Crystal record: Y2TiNiO6 (P21/c)

This crystal was modelled from YTiO3 (Pnma) by replacing 50% of the Ti by Ni in an ordered pattern.

How was it computed?
Structure relaxed by PBE in our DFT code. Also run on that structure: the hybrid HSE06 (VASP) and r2SCAN+rVV10 (our DFT code). Relaxed separately: the machine-learned potential SevenNet-0.

Computing times, on virtual CPUs of a shared Intel Xeon (Granite Rapids) server
Method | k-points | One run
PBE (our DFT code) | 5×4×6 | 1.7 min on 6 CPUs
r2SCAN+rVV10 (our DFT code) | 5×4×6 | 1.8 min on 8 CPUs
HSE06 (VASP) | 3×2×3 | not given
SevenNet-0 | n/a | under 1 s on 1 CPU
One run is the wall time to compute the 20-atom cell from scratch, at fixed geometry with those k-points, plus any analysis of its bands, orbitals and charges, which differs between methods.

The HSE06 k-mesh misses a band edge, which was reached by a step of 0.13 eV along the PBE bands. Bulk Y2TiNiO6 was computed with parallel spins. At its relaxed geometry under PBE, one antiparallel start ends within 15 meV per magnetic atom, so the true order is left open.

Where are the atoms?
Monoclinic, P21/c (No. 14), with a = 5.296 Å, b = 5.642 Å, c = 9.220 Å, β = 124.1°
O 4e (0.245, 0.795, 0.062), 4e (0.356, 0.313, 0.055), 4e (0.128, 0.457, 0.244)
Ni 2b (1/2, 0, 0)
Ti 2c (0, 0, 1/2)
Y 4e (0.273, 0.072, 0.252)

Y has 8 O at 2.24 to 2.75 Å; Ti has 6 O at 1.96 to 1.99 Å; Ni has 6 O at 2.07 to 2.10 Å.

What is known of its stability?
At 0 K, SevenNet-0 finds no imaginary vibration in a supercell of 80 atoms. Its PBE energy of mixing from YTiO3 and YNiO3 in the Pnma structure is −163 meV/atom.

What does the calculation predict?
Property | Method and value
Band gap (eV) | PBE gives 1.22, HSE06 gives 4.22, r2SCAN+rVV10 gives 2.40
Formation energy (eV/atom) | PBE gives −2.859
Spin moment per atom (μB) | PBE gives 0.20, HSE06 gives 0.20, r2SCAN+rVV10 gives 0.20
Volume per atom (Å³) | PBE gives 11.41, SevenNet-0 gives 11.49
Bulk modulus (GPa) | SevenNet-0 gives 153

In PBE the valence edge is mainly O p and Ni d; the conduction edge is mainly Ni d and Ti d.